Relaxed structures: RuPt2NiAl4

In RuPt2NiAl4, a fraction x of the Pt atoms was replaced by Ir. Every composition used one cell of 8 atoms with 2 of these sites, and the atoms and the lattice relaxed.

RuPt2NiAl4 (Pmmm), relaxed in PBE (VASP):
{"group": "Pmmm", "cell": {"a": 3.111, "b": 5.931, "c": 5.951}, "sites": [["Al", "4u", 0, 0.2456, 0.2355], ["Ni", "1b", 0.5, 0, 0], ["Pt", "1d", 0.5, 0, 0.5], ["Pt", "1h", 0.5, 0.5, 0.5], ["Ru", "1f", 0.5, 0.5, 0]]}

RuPt2NiAl4 (Pmmm), relaxed in r2SCAN (our DFT code):
{"group": "Pmmm", "cell": {"a": 3.115, "b": 5.812, "c": 5.918}, "sites": [["Al", "4u", 0, 0.2451, 0.235], ["Ni", "1b", 0.5, 0, 0], ["Pt", "1d", 0.5, 0, 0.5], ["Pt", "1h", 0.5, 0.5, 0.5], ["Ru", "1f", 0.5, 0.5, 0]]}

RuIrPtNiAl4 (Pmmm), relaxed in PBE (VASP):
{"group": "Pmmm", "cell": {"a": 3.051, "b": 5.87, "c": 6.012}, "sites": [["Al", "4u", 0, 0.2424, 0.2356], ["Ir", "1d", 0.5, 0, 0.5], ["Ni", "1b", 0.5, 0, 0], ["Pt", "1h", 0.5, 0.5, 0.5], ["Ru", "1f", 0.5, 0.5, 0]]}

RuIrPtNiAl4 (Pmmm), relaxed in r2SCAN (our DFT code):
{"group": "Pmmm", "cell": {"a": 3.025, "b": 5.822, "c": 5.965}, "sites": [["Al", "4u", 0, 0.2423, 0.2352], ["Ir", "1d", 0.5, 0, 0.5], ["Ni", "1b", 0.5, 0, 0], ["Pt", "1h", 0.5, 0.5, 0.5], ["Ru", "1f", 0.5, 0.5, 0]]}

RuIr2NiAl4 (Pmmm), relaxed in PBE (VASP):
{"group": "Pmmm", "cell": {"a": 2.99, "b": 5.896, "c": 6.035}, "sites": [["Al", "4u", 0, 0.2504, 0.2428], ["Ir", "1d", 0.5, 0, 0.5], ["Ir", "1h", 0.5, 0.5, 0.5], ["Ni", "1b", 0.5, 0, 0], ["Ru", "1f", 0.5, 0.5, 0]]}

RuIr2NiAl4 (Pmmm), relaxed in r2SCAN (our DFT code):
{"group": "Pmmm", "cell": {"a": 2.967, "b": 5.85, "c": 5.981}, "sites": [["Al", "4u", 0, 0.2503, 0.2426], ["Ir", "1d", 0.5, 0, 0.5], ["Ir", "1h", 0.5, 0.5, 0.5], ["Ni", "1b", 0.5, 0, 0], ["Ru", "1f", 0.5, 0.5, 0]]}
